Computed properties of W3NbSe6Te2 (P3m1)

W3NbSe6Te2 was built from W3MoSe6Te2 (P3m1; itself made from WSe2 by substitution) by replacing Mo by Nb.

How was it computed?
Structure relaxed by PBE+D3(BJ) in the program VASP.

Computing times, on virtual CPUs of a shared server
Method | k-points | One run
PBE+D3(BJ) (VASP) | 11×11×1 | 4.1 min on 2 CPUs
One run is the wall time to compute the 12-atom cell from scratch, at fixed geometry with those k-points, plus any analysis of its bands, orbitals and charges, which differs between methods.

The density of states is a broadened average over interpolated bands, and can be 20% or more from the value at the Fermi level itself.

Where are the atoms?
The crystal is trigonal (P3m1). Its primitive cell in POSCAR format:
W3NbSe6Te2
1.0
1.6845 -2.9176 0
1.6845 2.9176 0
0 0 25.9136
Se Nb Te W
6 1 2 3
Direct
0.6667 0.3333 0.8125
0.3333 0.6667 0.6989
0.6667 0.3333 0.9437
0.3333 0.6667 0.0579
0.6667 0.3333 0.3012
0.3333 0.6667 0.1855
0.3333 0.6667 0.8781
0.3333 0.6667 0.5627
0.6667 0.3333 0.4375
0.6667 0.3333 0.6357
0.6667 0.3333 0.1217
0.3333 0.6667 0.3645

What does the calculation predict?
Property | PBE+D3(BJ)
Formation energy (eV/atom) | −0.487
Volume per atom (Å³) | 21.23
Density of states within 0.4 eV of E_F (states/eV per atom) | 0.21

It has no band gap in PBE+D3(BJ), and the states at the Fermi level are mainly Nb d and Se p.